Relaxed structures: RuSbAs

Films of RuSbAs with (010) faces were cut to different thicknesses. Each has the bulk's composition, and bare surfaces. Indices refer to the conventional cell of the ordered crystal (P21/c). The in-plane lattice was held at the bulk's, and all atoms relaxed.

RuSbAs (P21/c), relaxed in r2SCAN:
{"group": "P2_1/c", "cell": {"a": 6.205, "b": 6.465, "c": 6.503, "beta": 118.49}, "sites": [["As", "4e", 0.1575, 0.1403, 0.8128], ["Ru", "4e", 0.2368, 0.0065, 0.4915], ["Sb", "4e", 0.335, 0.6342, 0.6668]]}

RuSbAs (P21/c), relaxed in PBEsol:
{"group": "P2_1/c", "cell": {"a": 6.131, "b": 6.42, "c": 6.472, "beta": 118.24}, "sites": [["As", "4e", 0.1573, 0.1433, 0.8113], ["Ru", "4e", 0.2367, 0.0073, 0.4904], ["Sb", "4e", 0.335, 0.6346, 0.6648]]}

The (010) surface of RuSbAs (P21/c), 6.4 Å film, relaxed in r2SCAN:
12
Lattice="6.5048 -0.0264 0 -2.9376 5.4659 0 0 0 18.0497" pbc="T T F"
Sb 3.376 1.828 6.483
As 2.074 4.624 6.503
Ru 4.254 4.127 7.528
Ru 5.712 1.236 7.584
Sb 0.217 3.626 8.186
As 1.573 0.852 8.296
As 4.825 0.839 9.753
Sb 3.469 3.613 9.864
Ru 2.459 1.249 10.466
Ru 1.002 4.14 10.522
As -1.178 4.637 11.547
Sb 0.124 1.841 11.566

The (010) surface of RuSbAs (P21/c), 6.4 Å film, relaxed in PBEsol:
12
Lattice="6.4724 -0.0001 0 -2.9012 5.401 0 0 0 18.0497" pbc="T T F"
Sb 3.358 1.823 6.512
As 2.094 4.593 6.49
Ru 4.253 4.102 7.527
Ru 5.686 1.25 7.583
Sb 0.24 3.593 8.191
As 1.554 0.842 8.322
As 4.791 0.842 9.728
Sb 3.476 3.593 9.859
Ru 2.45 1.25 10.467
Ru 1.017 4.102 10.523
Sb 0.122 1.823 11.538
As -1.142 4.593 11.559

The (010) surface of RuSbAs (P21/c), 9.6 Å film, relaxed in r2SCAN:
18
Lattice="6.5048 -0.0264 0 -2.9376 5.4659 0 0 0 21.2599" pbc="T T F"
Sb 3.369 1.831 6.422
As 2.056 4.618 6.476
Ru 4.251 4.13 7.508
Ru 5.705 1.233 7.589
Sb 0.22 3.642 8.213
As 1.598 0.865 8.276
As 4.802 0.834 9.717
Sb 3.448 3.597 9.793
Ru 2.508 1.277 10.596
Ru 1.059 4.162 10.664
Sb 0.119 1.843 11.467
As -1.235 4.605 11.543
Sb 3.347 1.798 13.047
As 1.97 4.574 12.984
Ru -2.138 4.207 13.671
Ru -0.683 1.309 13.752
As 1.512 0.821 14.784
Sb 0.198 3.609 14.838

The (010) surface of RuSbAs (P21/c), 9.6 Å film, relaxed in PBEsol:
18
Lattice="6.4724 -0.0001 0 -2.9012 5.401 0 0 0 21.2599" pbc="T T F"
Sb 3.371 1.832 6.457
As 2.081 4.592 6.487
Ru 4.261 4.113 7.518
Ru 5.699 1.25 7.602
Sb 0.249 3.612 8.232
As 1.599 0.865 8.306
As 4.776 0.843 9.705
Sb 3.453 3.575 9.796
Ru 2.5 1.267 10.591
Ru 1.071 4.134 10.669
Sb 0.118 1.826 11.464
As -1.205 4.558 11.555
Sb 3.322 1.789 13.028
As 1.972 4.536 12.954
Ru -0.69 1.288 13.742
Ru -2.128 4.15 13.658
As 1.49 0.809 14.773
Sb 0.2 3.569 14.803

The (010) surface of RuSbAs (P21/c), 12.8 Å film, relaxed in r2SCAN:
24
Lattice="6.5048 -0.0264 0 -2.9376 5.4659 0 0 0 24.4701" pbc="T T F"
Sb 3.364 1.823 6.416
As 2.051 4.613 6.483
Ru 4.254 4.125 7.489
Ru 5.704 1.233 7.571
Sb 0.219 3.638 8.217
As 1.597 0.861 8.27
As 4.815 0.839 9.708
Sb 3.461 3.603 9.78
Ru 2.507 1.279 10.588
Ru 1.063 4.159 10.663
Sb 0.115 1.832 11.474
As -1.243 4.607 11.526
As 2.01 4.593 12.944
Sb 3.367 1.819 12.996
Ru -2.189 4.173 13.807
Ru 5.759 1.266 13.882
Sb 0.209 3.616 14.69
As 1.562 0.852 14.762
As 4.849 0.848 16.2
Sb 3.472 3.624 16.253
Ru 2.452 1.246 16.9
Ru 1.002 4.138 16.981
As -1.201 4.626 17.987
Sb 0.111 1.836 18.054

The (010) surface of RuSbAs (P21/c), 12.8 Å film, relaxed in PBEsol:
24
Lattice="6.4724 -0.0001 0 -2.9012 5.401 0 0 0 24.4701" pbc="T T F"
Sb 3.351 1.822 6.453
As 2.074 4.584 6.501
Ru 4.259 4.102 7.51
Ru 5.683 1.249 7.594
Sb 0.242 3.604 8.247
As 1.587 0.859 8.312
As 4.78 0.846 9.707
Sb 3.467 3.579 9.793
Ru 2.488 1.272 10.596
Ru 1.077 4.121 10.68
Sb 0.104 1.811 11.48
As -1.212 4.555 11.551
As 2.024 4.555 12.919
Sb 3.34 1.811 12.99
Ru -2.159 4.121 13.79
Ru 5.724 1.272 13.874
Sb 0.231 3.579 14.677
As 1.544 0.846 14.763
As 4.823 0.859 16.158
Sb 3.479 3.604 16.223
Ru 2.447 1.25 16.876
Ru 1.023 4.102 16.96
Sb 0.115 1.822 18.017
As -1.162 4.585 17.969

The (010) surface of RuSbAs (P21/c), 16.1 Å film, relaxed in r2SCAN:
30
Lattice="6.5048 -0.0264 0 -2.9376 5.4659 0 0 0 27.6803" pbc="T T F"
Sb 3.36 1.825 6.404
As 2.05 4.616 6.471
Ru 4.252 4.127 7.48
Ru 5.701 1.236 7.562
Sb 0.216 3.64 8.204
As 1.592 0.863 8.26
As 4.815 0.843 9.701
Sb 3.462 3.607 9.772
Ru 2.507 1.284 10.572
Ru 1.064 4.162 10.648
Sb 0.117 1.837 11.475
As -1.241 4.61 11.522
As 1.994 4.587 12.936
Sb 3.354 1.813 12.981
Ru -2.188 4.173 13.8
Ru 5.755 1.267 13.881
As 1.573 0.852 14.744
Sb 0.213 3.626 14.7
As 4.808 0.83 16.158
Sb 3.451 3.603 16.205
Ru 2.503 1.277 17.032
Ru 1.06 4.155 17.109
Sb 0.105 1.832 17.908
As -1.248 4.597 17.979
As 1.975 4.576 19.42
Sb 3.351 1.8 19.476
Ru -2.134 4.204 20.118
Ru -0.685 1.312 20.2
As 1.518 0.823 21.21
Sb 0.208 3.614 21.276

The (010) surface of RuSbAs (P21/c), 16.1 Å film, relaxed in PBEsol:
30
Lattice="6.4724 -0.0001 0 -2.9012 5.401 0 0 0 27.6803" pbc="T T F"
Sb 3.351 1.827 6.453
As 2.077 4.59 6.498
Ru 4.261 4.108 7.513
Ru 5.684 1.255 7.598
Sb 0.244 3.609 8.245
As 1.585 0.863 8.315
As 4.786 0.854 9.712
Sb 3.474 3.588 9.797
Ru 2.493 1.282 10.589
Ru 1.083 4.128 10.674
Sb 0.112 1.82 11.495
As -1.205 4.563 11.56
As 2.01 4.551 12.925
Sb 3.333 1.81 12.984
Ru -2.155 4.124 13.795
Ru 5.726 1.276 13.886
Sb 0.238 3.591 14.696
As 1.561 0.85 14.756
As 4.776 0.838 16.12
Sb 3.459 3.581 16.186
Ru 2.488 1.273 17.006
Ru 1.078 4.119 17.091
Sb 0.097 1.813 17.883
As -1.215 4.547 17.968
Sb 3.327 1.792 19.436
As 1.987 4.538 19.366
Ru -2.113 4.146 20.083
Ru -0.69 1.293 20.168
As 1.494 0.81 21.182
Sb 0.22 3.574 21.228
